Cu4AlVO8 (P2/m)

Cu4AlVO8 was derived from Zn4AlVO8 (P2/m; itself made from Cd2SnO4 by substitution) by replacing Zn by Cu.

We optimised the atoms and lattice with plane-wave PBE in GPAW, keeping the symmetry. For comparison we relaxed it with the machine-learned potential SevenNet-l3i5.

Computing times, on virtual CPUs of a shared server
Method | k-points | One run
PBE (GPAW) | 6×10×3 | 11 min on 8 CPUs
SevenNet-l3i5 | n/a | 1.2 s on 1 CPU
One run is the wall time to compute the 14-atom cell from scratch, at fixed geometry with those k-points, plus any analysis of its bands, orbitals and charges, which differs between methods.

A machine-learned potential finds that this structure, once disturbed, distorts and gains at least 57 meV per atom. The density of states is a broadened average over interpolated bands, and can be 20% or more from the value at the Fermi level itself. PBE often misses the gap of magnetic compounds like this one. The spins were started parallel, and another order may lie lower.

data_Cu4AlVO8
_symmetry_space_group_name_H-M 'P2/m'
_symmetry_Int_Tables_number 10
_cell_length_a 5.555
_cell_length_b 2.857
_cell_length_c 9.263
_cell_angle_alpha 90
_cell_angle_beta 98.8
_cell_angle_gamma 90
loop_
_atom_site_label
_atom_site_fract_x
_atom_site_fract_y
_atom_site_fract_z
O1 0.3216 0 0.0994
O2 0.6658 0 0.3259
O3 0.2961 0.5 0.4203
O4 0.0792 0.5 0.8784
Al1 0.5 0 0.5
V1 0 0 0
Cu1 0.0436 0.5 0.6497
Cu2 0.4871 0.5 0.2052

Method | Formation energy (eV/atom) | Volume per atom (Å³) | Density of states within 0.4 eV of E_F (states/eV per atom)
PBE | −1.246 | 10.38 | 0.59
SevenNet-l3i5 | n/a | 10.45 | n/a

It has no band gap in PBE, and the states at the Fermi level are mainly Cu d and O p.

At 0 K, SevenNet-l3i5 finds it unstable, with imaginary vibration at the zone centre (down to 175i cm⁻¹).